Nb2MoZn (P4/mmm)

This crystal was modelled from Nb2MoCu (P4/mmm) by replacing Cu by Zn.

How was it computed?
We optimised the atoms and lattice with plane-wave r2SCAN in our DFT code, keeping the symmetry. For comparison we relaxed it with PBEsol (our DFT code).

Computing times, on virtual CPUs of a shared AMD EPYC server
Method | k-points | One run
r2SCAN (our DFT code) | 12×12×7 | 40 s on 1 CPU
PBEsol (our DFT code) | 12×12×7 | 29 s on 1 CPU
SCAN (VASP) | 12×12×7 | not given
r2SCAN-L (VASP) | 12×12×7 | not given
HSE06 (our DFT code) | 10×10×6 | 32 s on 4 CPUs
M06-SX (VASP) | 10×10×6 | not given
One run is the wall time to compute the 4-atom cell from scratch, at fixed geometry with those k-points, plus any analysis of its bands, orbitals and charges, which differs between methods. M06-SX (VASP) takes its exact exchange from every second k-point along each axis.

The plasma energy is the unscreened one, from the bands' slopes on the Fermi surface, which was sampled on a fine grid of its own, and not on the k-mesh. It is not the plasmon's energy, which is shifted by transitions between bands. Among metals that have been measured, Drude fits to optical data mostly come within 10% of such values for simple and noble metals. They are up to about 40% lower for transition metals and their compounds, and lower still for strongly correlated ones. The mean over directions is a root mean square. The resistivity is only the part that phonons cause in a perfect, ordered crystal, by the Boltzmann equation with harmonic phonons and no thermal expansion. In tests, half of 74 compounds measured 1.1 to 2 times r2SCAN's value, or 1.2 to 2.1 times PBEsol's, in part from their defects. A quarter measured more, carbides often several times as much, and a few about a third less than was computed. The mean over directions is the inverse of the mean conductivity, and is near a polycrystal's value.

What does the calculation predict?
Method | Formation energy (eV/atom) | Volume per atom (Å³) | Resistivity from phonons at 300 K (mean over directions), in μΩ cm | Drude plasma energy (mean over directions), in eV
r2SCAN | −0.091 | 16.40 | 18.1 | 4.14
PBEsol | −0.066 | 16.02 | 16.6 | 4.41

It has no band gap in r2SCAN. It has none in HSE06 or M06-SX either.

What is known of its stability?
At 0 K, r2SCAN finds no imaginary vibration in a supercell of 128 atoms.

Where are the atoms?
data_Nb2MoZn
_symmetry_space_group_name_H-M 'P4/mmm'
_symmetry_Int_Tables_number 123
_cell_length_a 3.282
_cell_length_b 3.282
_cell_length_c 6.092
_cell_angle_alpha 90
_cell_angle_beta 90
_cell_angle_gamma 90
loop_
_atom_site_label
_atom_site_fract_x
_atom_site_fract_y
_atom_site_fract_z
Zn1 0.5 0.5 0.5
Nb1 0 0 0.2472
Mo1 0.5 0.5 0